Relaxed structures: CdTe

A uniaxial stress strained CdTe along [111]. Positive strain is tensile. The atoms and the rest of the lattice relaxed, so that the only stress is the imposed one.

CdTe (F-43m), -0.5% uniaxial strain along [111], relaxed in PBEsol (VASP):
{"group": "R3m", "cell": {"a": 4.598, "c": 11.19}, "sites": [["Cd", "3a", 0, 0, 0.0004], ["Te", "3a", 0, 0, 0.7496]]}

CdTe (F-43m), +0.5% uniaxial strain along [111], relaxed in PBEsol (VASP):
{"group": "R3m", "cell": {"a": 4.585, "c": 11.303}, "sites": [["Cd", "3a", 0, 0, 0.0004], ["Te", "3a", 0, 0, 0.2496]]}

CdTe (F-43m), +1% uniaxial strain along [111], relaxed in PBEsol (VASP):
{"group": "R3m", "cell": {"a": 4.578, "c": 11.359}, "sites": [["Cd", "3a", 0, 0, 0.0008], ["Te", "3a", 0, 0, 0.2492]]}

CdTe (F-43m), +1% uniaxial strain along [111], other dimensions held, relaxed in PBEsol (VASP):
{"group": "R3m", "cell": {"a": 4.591, "c": 11.359}, "sites": [["Cd", "3a", 0, 0, 0.9994], ["Te", "3a", 0, 0, 0.7506]]}
